Relaxed structures: Sn2PtS3Se3

In a sheet of Sn2PtS3Se3, every Sn atom was replaced by Ti, Ge or Zr. Each began in the structure of Sn2PtS3Se3, and the atoms and the in-plane lattice relaxed within its symmetry.

A sheet of Ti2PtS3Se3, relaxed in PBE:
9
Lattice="9.0634 -0.063 0 -0.6741 3.4935 0 0 0 16.1622" pbc="T T F"
Se 7.736 1.493 6.389
S 2.042 0.394 6.743
S 4.533 2.686 6.729
Ti 8.382 3.429 7.953
Pt 5.808 1.121 8.051
Ti 2.596 2.313 8.12
S 6.422 3.051 9.347
Se 0.513 1.911 9.588
Se 3.913 0.755 9.718

A sheet of Ge2PtS3Se3, relaxed in PBE:
9
Lattice="9.3653 -0.0218 0 -0.6804 3.5264 0 0 0 16.1001" pbc="T T F"
Se 8.008 1.545 6.483
S 2.033 0.392 6.681
S 4.652 2.726 6.796
Ge 0.031 0.006 7.961
Pt 6.016 1.161 8.003
Ge 2.644 2.339 8.103
S 6.675 3.117 9.215
Se 4.071 0.786 9.556
Se 0.61 1.946 9.562

A sheet of Zr2PtS3Se3, relaxed in PBE:
9
Lattice="9.408 -0.073 0 -0.7025 3.6409 0 0 0 16.2575" pbc="T T F"
Se 7.912 1.527 6.423
S 2.143 0.413 6.737
S 4.808 2.816 6.686
Zr 8.703 3.567 8.028
Pt 5.956 1.149 8.07
Zr 2.841 2.436 8.182
S 6.5 3.142 9.352
Se 0.537 1.992 9.719
Se 4.127 0.796 9.869

A sheet of Ge2PtS3Se3, held on the lattice of Sn2PtS3Se3, relaxed in PBE:
9
Lattice="9.8396 -0.0053 0 -0.7083 3.671 0 0 0 16.2666" pbc="T T F"
Se 8.393 1.619 6.658
S 2.117 0.409 6.828
S 4.934 2.856 6.954
Ge 0.025 0.005 8.084
Pt 6.323 1.22 8.116
Ge 2.789 2.442 8.202
S 6.984 3.251 9.283
Se 4.295 0.829 9.6
Se 0.664 2.032 9.63
